Relaxed structures: Gd2O3

Superlattices of Gd2O3 and Sc2O3 were built with (0001) interfaces. Each has n planes of Gd and then n of Sc, and n was varied. Each stands free: its atoms and lattice relaxed, so the two kinds of layer share one in-plane lattice. The two pure crystals are given unstrained, in the same structure.

GdScO3 (P3m1), 3 + 3 superlattice, spin-polarized, unstable to distortion according to a learned potential, relaxed in PBE:
{"group": "P3m1", "cell": {"a": 3.586, "c": 17.303}, "sites": [["Gd", "1b", "1/3", "2/3", 0.9163], ["Gd", "1c", "2/3", "1/3", 0.094], ["Gd", "1c", "2/3", "1/3", 0.7324], ["O", "1a", 0, 0, 0.0095], ["O", "1a", 0, 0, 0.3422], ["O", "1a", 0, 0, 0.649], ["O", "1b", "1/3", "2/3", 0.1378], ["O", "1b", "1/3", "2/3", 0.4465], ["O", "1b", "1/3", "2/3", 0.7769], ["O", "1c", "2/3", "1/3", 0.2352], ["O", "1c", "2/3", "1/3", 0.5398], ["O", "1c", "2/3", "1/3", 0.8787], ["Sc", "1b", "1/3", "2/3", 0.2607], ["Sc", "1b", "1/3", "2/3", 0.5658], ["Sc", "1c", "2/3", "1/3", 0.4153]]}

GdScO3 (P-3m1), 4 + 4 superlattice, spin-polarized, unstable to distortion according to a learned potential, relaxed in PBE:
{"group": "P-3m1", "cell": {"a": 3.587, "c": 23.03}, "sites": [["Gd", "2d", "1/3", "2/3", 0.2976], ["Gd", "2d", "1/3", "2/3", 0.5689], ["O", "2c", 0, 0, 0.1144], ["O", "2c", 0, 0, 0.3642], ["O", "2d", "1/3", "2/3", 0.1942], ["O", "2d", "1/3", "2/3", 0.4618], ["O", "2d", "1/3", "2/3", 0.7332], ["O", "2d", "1/3", "2/3", 0.9651], ["Sc", "2d", "1/3", "2/3", 0.0565], ["Sc", "2d", "1/3", "2/3", 0.8274]]}
